Relaxed structures: Ga2O3

In Ga2O3, one Ga atom in 16 was replaced by Li, Fe or Cu. All runs used one cell of 40 atoms, in which the atoms and the lattice relaxed.

Li substituting for Ga in Ga2O3 (R-3c), 1 in 16, spin-polarized, relaxed in r2SCAN:
{"group": "R3", "cell": {"a": 9.965, "c": 13.536}, "sites": [["Ga", "3a", 0, 0, 0.1436], ["Ga", "3a", 0, 0, 0.3546], ["Ga", "3a", 0, 0, 0.8435], ["Ga", "9b", 0.0013, 0.4995, 0.6457], ["Ga", "9b", 0.0027, 0.5017, 0.8557], ["Ga", "9b", 0.0031, 0.5009, 0.1434], ["Ga", "9b", 0.0067, 0.507, 0.3559], ["Li", "3a", 0, 0, 0.6464], ["O", "9b", 0.0017, 0.6548, 0.2529], ["O", "9b", 0.0026, 0.3481, 0.7477], ["O", "9b", 0.0145, 0.8327, 0.0839], ["O", "9b", 0.019, 0.1955, 0.5799], ["O", "9b", 0.1518, 0.0015, 0.2501], ["O", "9b", 0.158, 0.1544, 0.7537], ["O", "9b", 0.1684, 0.4872, 0.5836], ["O", "9b", 0.1697, 0.6842, 0.0847]]}

Li substituting for Ga in Ga2O3 (R-3c), 1 in 16, spin-polarized, relaxed in PBEsol:
{"group": "R3", "cell": {"a": 10.003, "c": 13.495}, "sites": [["Ga", "3a", 0, 0, 0.1428], ["Ga", "3a", 0, 0, 0.3551], ["Ga", "3a", 0, 0, 0.8458], ["Ga", "9b", 0.0011, 0.4999, 0.8569], ["Ga", "9b", 0.0021, 0.5, 0.6451], ["Ga", "9b", 0.0037, 0.5004, 0.1447], ["Ga", "9b", 0.0074, 0.5058, 0.3554], ["Li", "3a", 0, 0, 0.6406], ["O", "9b", 0.0018, 0.6544, 0.2526], ["O", "9b", 0.0023, 0.349, 0.748], ["O", "9b", 0.0142, 0.8319, 0.0836], ["O", "9b", 0.0185, 0.1926, 0.581], ["O", "9b", 0.1515, 0.0017, 0.25], ["O", "9b", 0.1584, 0.1546, 0.7541], ["O", "9b", 0.1685, 0.488, 0.5828], ["O", "9b", 0.1691, 0.6841, 0.0844]]}

Li substituting for Ga in Ga2O3 (R-3c), 1 in 16, spin-polarized, relaxed in r2SCAN+rVV10:
{"group": "R3", "cell": {"a": 9.946, "c": 13.485}, "sites": [["Ga", "3a", 0, 0, 0.1434], ["Ga", "3a", 0, 0, 0.3546], ["Ga", "3a", 0, 0, 0.8439], ["Ga", "9b", 0.0014, 0.4996, 0.6455], ["Ga", "9b", 0.0023, 0.5015, 0.8559], ["Ga", "9b", 0.0031, 0.5009, 0.1436], ["Ga", "9b", 0.0068, 0.5068, 0.356], ["Li", "3a", 0, 0, 0.646], ["O", "9b", 0.0015, 0.6546, 0.2527], ["O", "9b", 0.0025, 0.3483, 0.7479], ["O", "9b", 0.0144, 0.8325, 0.0838], ["O", "9b", 0.0187, 0.1944, 0.5803], ["O", "9b", 0.1518, 0.0015, 0.2501], ["O", "9b", 0.158, 0.1542, 0.7535], ["O", "9b", 0.1684, 0.4872, 0.5835], ["O", "9b", 0.1696, 0.6841, 0.0846]]}

Li substituting for Ga in Ga2O3 (R-3c), 1 in 16, spin-polarized, relaxed in HSE06:
{"group": "R3", "cell": {"a": 9.955, "c": 13.57}, "sites": [["Ga", "3a", 0, 0, 0.1451], ["Ga", "3a", 0, 0, 0.3556], ["Ga", "3a", 0, 0, 0.8478], ["Ga", "9b", 0.0012, 0.4975, 0.6441], ["Ga", "9b", 0.0033, 0.5058, 0.8532], ["Ga", "9b", 0.0038, 0.508, 0.3569], ["Ga", "9b", 0.1663, 0.3343, 0.4756], ["Li", "3a", 0, 0, 0.6595], ["O", "9b", 0.0005, 0.8446, 0.7551], ["O", "9b", 0.0005, 0.152, 0.2497], ["O", "9b", 0.0007, 0.654, 0.2532], ["O", "9b", 0.0021, 0.3463, 0.7462], ["O", "9b", 0.0156, 0.1881, 0.5775], ["O", "9b", 0.0164, 0.8347, 0.0841], ["O", "9b", 0.1668, 0.4822, 0.584], ["O", "9b", 0.1683, 0.6831, 0.0842]]}

Fe substituting for Ga in Ga2O3 (R-3c), 1 in 16, spin-polarized, relaxed in r2SCAN:
{"group": "R3", "cell": {"a": 9.981, "c": 13.461}, "sites": [["Fe", "3a", 0, 0, 0.6426], ["Ga", "3a", 0, 0, 0.1449], ["Ga", "3a", 0, 0, 0.3557], ["Ga", "3a", 0, 0, 0.8548], ["Ga", "9b", 0.0001, 0.4997, 0.6443], ["Ga", "9b", 0.0011, 0.5009, 0.8549], ["Ga", "9b", 0.1663, 0.8324, 0.6889], ["Ga", "9b", 0.1664, 0.3336, 0.478], ["O", "9b", 0.0003, 0.348, 0.7494], ["O", "9b", 0.0005, 0.6522, 0.2507], ["O", "9b", 0.0008, 0.8472, 0.7514], ["O", "9b", 0.0149, 0.1838, 0.5822], ["O", "9b", 0.0153, 0.8338, 0.0836], ["O", "9b", 0.1517, 0.0003, 0.25], ["O", "9b", 0.1667, 0.6815, 0.0835], ["O", "9b", 0.1672, 0.4857, 0.5836]]}

Fe substituting for Ga in Ga2O3 (R-3c), 1 in 16, spin-polarized, relaxed in PBEsol:
{"group": "R3", "cell": {"a": 10.009, "c": 13.465}, "sites": [["Fe", "3a", 0, 0, 0.6412], ["Ga", "3a", 0, 0, 0.1446], ["Ga", "3a", 0, 0, 0.3561], ["Ga", "3a", 0, 0, 0.8546], ["Ga", "9b", 0.0003, 0.4997, 0.644], ["Ga", "9b", 0.001, 0.5009, 0.8552], ["Ga", "9b", 0.166, 0.8325, 0.6893], ["Ga", "9b", 0.1667, 0.3339, 0.4777], ["O", "9b", 0.0002, 0.3482, 0.7494], ["O", "9b", 0.0006, 0.6518, 0.2507], ["O", "9b", 0.0008, 0.8478, 0.7515], ["O", "9b", 0.015, 0.1833, 0.5824], ["O", "9b", 0.0158, 0.8338, 0.0836], ["O", "9b", 0.1514, 0.0002, 0.25], ["O", "9b", 0.1666, 0.6819, 0.0836], ["O", "9b", 0.1673, 0.4851, 0.5837]]}

Fe substituting for Ga in Ga2O3 (R-3c), 1 in 16, spin-polarized, relaxed in r2SCAN+rVV10:
{"group": "R3", "cell": {"a": 9.962, "c": 13.419}, "sites": [["Fe", "3a", 0, 0, 0.6425], ["Ga", "3a", 0, 0, 0.1448], ["Ga", "3a", 0, 0, 0.3557], ["Ga", "3a", 0, 0, 0.8549], ["Ga", "9b", 0.0001, 0.4997, 0.6443], ["Ga", "9b", 0.0011, 0.5009, 0.8549], ["Ga", "9b", 0.1664, 0.8325, 0.689], ["Ga", "9b", 0.1664, 0.3336, 0.4779], ["O", "9b", 0.0003, 0.348, 0.7494], ["O", "9b", 0.0005, 0.6522, 0.2507], ["O", "9b", 0.0008, 0.8473, 0.7514], ["O", "9b", 0.0149, 0.1839, 0.5823], ["O", "9b", 0.0154, 0.8338, 0.0836], ["O", "9b", 0.1517, 0.0003, 0.25], ["O", "9b", 0.1667, 0.6816, 0.0835], ["O", "9b", 0.1672, 0.4857, 0.5836]]}

Fe substituting for Ga in Ga2O3 (R-3c), 1 in 16, spin-polarized, relaxed in HSE06:
{"group": "R3", "cell": {"a": 9.974, "c": 13.46}, "sites": [["Fe", "3a", 0, 0, 0.6436], ["Ga", "3a", 0, 0, 0.1449], ["Ga", "3a", 0, 0, 0.3556], ["Ga", "3a", 0, 0, 0.8553], ["Ga", "9b", 0.001, 0.5008, 0.8549], ["Ga", "9b", 0.1663, 0.3334, 0.4781], ["Ga", "9b", 0.1664, 0.3334, 0.9778], ["Ga", "9b", 0.1665, 0.8325, 0.6888], ["O", "9b", 0.0003, 0.348, 0.7494], ["O", "9b", 0.0004, 0.6521, 0.2506], ["O", "9b", 0.0006, 0.8473, 0.7511], ["O", "9b", 0.015, 0.1837, 0.5822], ["O", "9b", 0.0153, 0.8338, 0.0836], ["O", "9b", 0.1517, 0.0002, 0.25], ["O", "9b", 0.1667, 0.6816, 0.0834], ["O", "9b", 0.1671, 0.4857, 0.5836]]}

Cu substituting for Ga in Ga2O3 (R-3c), 1 in 16, spin-polarized, relaxed in r2SCAN:
{"group": "R3", "cell": {"a": 9.967, "c": 13.439}, "sites": [["Cu", "3a", 0, 0, 0.6497], ["Ga", "3a", 0, 0, 0.1442], ["Ga", "3a", 0, 0, 0.3553], ["Ga", "3a", 0, 0, 0.8556], ["Ga", "9b", 0.0008, 0.5001, 0.3546], ["Ga", "9b", 0.0017, 0.5, 0.1446], ["Ga", "9b", 0.1664, 0.8327, 0.189], ["Ga", "9b", 0.1667, 0.8333, 0.978], ["O", "9b", 0.0002, 0.1518, 0.2499], ["O", "9b", 0.0002, 0.3486, 0.7498], ["O", "9b", 0.0142, 0.8327, 0.083], ["O", "9b", 0.0152, 0.6813, 0.5829], ["O", "9b", 0.0153, 0.183, 0.5833], ["O", "9b", 0.1524, 0.1523, 0.7506], ["O", "9b", 0.1663, 0.4852, 0.583], ["O", "9b", 0.1667, 0.6817, 0.083]]}

Cu substituting for Ga in Ga2O3 (R-3c), 1 in 16, spin-polarized, relaxed in PBEsol:
{"group": "R3", "cell": {"a": 9.999, "c": 13.445}, "sites": [["Cu", "3a", 0, 0, 0.6493], ["Ga", "3a", 0, 0, 0.1439], ["Ga", "3a", 0, 0, 0.3556], ["Ga", "3a", 0, 0, 0.8556], ["Ga", "9b", 0.0009, 0.5001, 0.3548], ["Ga", "9b", 0.0019, 0.5, 0.1443], ["Ga", "9b", 0.1664, 0.8327, 0.1894], ["Ga", "9b", 0.1667, 0.3334, 0.9777], ["O", "9b", 0.0001, 0.1514, 0.2499], ["O", "9b", 0.0003, 0.3491, 0.7498], ["O", "9b", 0.0146, 0.8327, 0.083], ["O", "9b", 0.0156, 0.6816, 0.5829], ["O", "9b", 0.0158, 0.1834, 0.5834], ["O", "9b", 0.1521, 0.152, 0.7508], ["O", "9b", 0.1663, 0.4848, 0.583], ["O", "9b", 0.1668, 0.6822, 0.0831]]}

Cu substituting for Ga in Ga2O3 (R-3c), 1 in 16, spin-polarized, relaxed in r2SCAN+rVV10:
{"group": "R3", "cell": {"a": 9.948, "c": 13.397}, "sites": [["Cu", "3a", 0, 0, 0.6497], ["Ga", "3a", 0, 0, 0.1441], ["Ga", "3a", 0, 0, 0.3554], ["Ga", "3a", 0, 0, 0.8557], ["Ga", "9b", 0.0008, 0.5001, 0.3547], ["Ga", "9b", 0.0017, 0.5, 0.1445], ["Ga", "9b", 0.1664, 0.8327, 0.1891], ["Ga", "9b", 0.1667, 0.3335, 0.9779], ["O", "9b", 0.0002, 0.1518, 0.2499], ["O", "9b", 0.0002, 0.3486, 0.7498], ["O", "9b", 0.0143, 0.8327, 0.083], ["O", "9b", 0.0153, 0.6813, 0.5829], ["O", "9b", 0.0153, 0.1828, 0.5834], ["O", "9b", 0.1523, 0.1523, 0.7506], ["O", "9b", 0.1663, 0.4851, 0.583], ["O", "9b", 0.1667, 0.6817, 0.083]]}

Cu substituting for Ga in Ga2O3 (R-3c), 1 in 16, spin-polarized, relaxed in HSE06:
{"group": "R3", "cell": {"a": 9.958, "c": 13.436}, "sites": [["Cu", "3a", 0, 0, 0.6505], ["Ga", "3a", 0, 0, 0.1442], ["Ga", "3a", 0, 0, 0.3552], ["Ga", "3a", 0, 0, 0.856], ["Ga", "9b", 0.0008, 0.5, 0.3545], ["Ga", "9b", 0.0016, 0.5, 0.1447], ["Ga", "9b", 0.1666, 0.8326, 0.189], ["Ga", "9b", 0.1667, 0.8331, 0.9781], ["O", "9b", 0.0001, 0.3486, 0.7499], ["O", "9b", 0.0003, 0.1519, 0.2499], ["O", "9b", 0.0142, 0.8327, 0.083], ["O", "9b", 0.0152, 0.1821, 0.5836], ["O", "9b", 0.0154, 0.6813, 0.5827], ["O", "9b", 0.1519, 0.1518, 0.7502], ["O", "9b", 0.1662, 0.485, 0.5829], ["O", "9b", 0.1666, 0.6816, 0.083]]}
